Orthorhombic WRh2Co from first principles

The starting structure is a calculated one from the Open Quantum Materials Database.

Method
r2SCAN: meta-GGA DFT (our DFT code), gave the structure
HSE06: hybrid DFT (our DFT code), at the r2SCAN geometry
PBEsol: plane-wave DFT (our DFT code), relaxed for itself
SevenNet-0: machine-learned potential, relaxed for itself

Computing times, on virtual CPUs of a shared AMD EPYC server
Method | k-points | One run
r2SCAN (our DFT code) | 9×8×8 | 2.2 min on 2 CPUs
r2SCAN (VASP) | 9×8×8 | not given
PBEsol (our DFT code) | 9×8×8 | 3.2 min on 1 CPU
r2SCAN+rVV10 (our DFT code) | 9×8×8 | 82 s on 2 CPUs
HSE06 (our DFT code) | 9×8×8 | 2.1 min on 16 CPUs
HISS (our DFT code) | 9×8×8 | 2.4 min on 16 CPUs
SevenNet-0 | n/a | under 1 s on 1 CPU
PBEsol+DMFT (w2dynamics) | 8×8×8 | not given
One run is the wall time to compute the 8-atom cell from scratch, at fixed geometry with those k-points, plus any analysis of its bands, orbitals and charges, which differs between methods. DMFT's k-points and times are for primitive cells, which can have fewer atoms, and one run covers its bands and all the iterations of its loop.

r2SCAN tends to overstate a metal's moments. HSE06 tends to make a metal's bands too wide and its moments too large, so a GGA is often nearer to measurement. The density of states is a broadened average over interpolated bands, and can be 20% or more from the value at the Fermi level itself. The spins were started parallel, and another order may lie lower.

Structure
{"space_group": "Ama2 (No. 40)", "abc_angstrom": [4.295, 9.307, 5.344], "angles": [90, 90, 90], "sites": [["Co", "4b", 0.25, 0.0795, 0.2377], ["Rh", "4b", 0.75, 0.1661, 0.4853], ["Rh", "4b", 0.25, 0.0816, 0.7409], ["W", "4b", 0.25, 0.3363, 0.4987]]}

Properties
Property | Method and value
Spin moment per atom (μB) | r2SCAN gives 0.28, HSE06 gives 0.39, PBEsol gives 0.15
Volume per atom (Å³) | r2SCAN gives 13.35, PBEsol gives 13.08, SevenNet-0 gives 13.65
Bulk modulus (GPa) | SevenNet-0 gives 258
Density of states within 0.4 eV of E_F (states/eV per atom) | r2SCAN gives 0.57, HSE06 gives 0.42, PBEsol gives 0.73

It has no band gap in r2SCAN, and the states at the Fermi level are mainly Rh d and Co d. It has none in HSE06 or HISS either. Dynamical mean-field theory (PBEsol+DMFT in w2dynamics; U = 7.3 eV and J = 0.88 eV on Co d; U = 4.5 eV and J = 0.67 eV on Rh d) describes the paramagnet at 600 K. Such results depend on U and J. The paramagnet is a Fermi liquid. It has a mass enhancement of 1.4 and no large unscreened d moment.

Stability
At 0 K, SevenNet-0 finds no imaginary vibration in a supercell of 64 atoms.